Relaxed structures: Ba3HfTi2O9

In Ba3HfTi2O9, every Ti atom was replaced by Nb, Sn or Pb. Each began in the structure of Ba3HfTi2O9, and the atoms and the lattice relaxed within its symmetry.

Ba3HfPb2O9 (Amm2), held on the lattice of Ba3HfTi2O9, relaxed in r2SCAN (VASP):
{"group": "Amm2", "cell": {"a": 12.045, "b": 5.801, "c": 5.83}, "sites": [["Ba", "2a", 0, 0, 0.9961], ["Ba", "4c", 0.335, 0, 0.996], ["Hf", "2b", 0.5, 0, 0.4959], ["O", "2a", 0, 0, 0.496], ["O", "4c", 0.3376, 0, 0.4959], ["O", "4e", 0.5, 0.25, 0.7459], ["O", "8f", 0.1687, 0.25, 0.246], ["Pb", "4c", 0.1686, 0, 0.4961]]}

Ba3HfPb2O9 (Amm2), held on the lattice of Ba3HfTi2O9, relaxed in PBEsol (VASP):
{"group": "Amm2", "cell": {"a": 11.975, "b": 5.765, "c": 5.794}, "sites": [["Ba", "2a", 0, 0, 0.996], ["Ba", "4c", 0.3351, 0, 0.996], ["Hf", "2b", 0.5, 0, 0.496], ["O", "2a", 0, 0, 0.4955], ["O", "4c", 0.3376, 0, 0.4959], ["O", "4e", 0.5, 0.25, 0.746], ["O", "8f", 0.1689, 0.2499, 0.7461], ["Pb", "4c", 0.1686, 0, 0.496]]}
